Relaxed structures: AuGaSe2

Hydrostatic pressure was applied to AuGaSe2. The atoms and the lattice relaxed at each pressure.

AuGaSe2 (P3m1), at 1 GPa, relaxed in PBE (VASP) (doubtful):
{"group": "P3m1", "cell": {"a": 4.237, "c": 6.73}, "sites": [["Au", "1c", "2/3", "1/3", 0.9627], ["Ga", "1a", 0, 0, 0.5214], ["Se", "1a", 0, 0, 0.884], ["Se", "1c", "2/3", "1/3", 0.3836]]}

AuGaSe2 (P3m1), at 2 GPa, relaxed in PBE (VASP) (doubtful):
{"group": "P3m1", "cell": {"a": 4.213, "c": 6.679}, "sites": [["Au", "1c", "2/3", "1/3", 0.9669], ["Ga", "1a", 0, 0, 0.5199], ["Se", "1a", 0, 0, 0.883], ["Se", "1c", "2/3", "1/3", 0.3819]]}

AuGaSe2 (P3m1), at 3 GPa, relaxed in PBE (VASP) (doubtful):
{"group": "P3m1", "cell": {"a": 4.19, "c": 6.639}, "sites": [["Au", "1c", "2/3", "1/3", 0.9703], ["Ga", "1a", 0, 0, 0.5187], ["Se", "1a", 0, 0, 0.8819], ["Se", "1c", "2/3", "1/3", 0.3809]]}
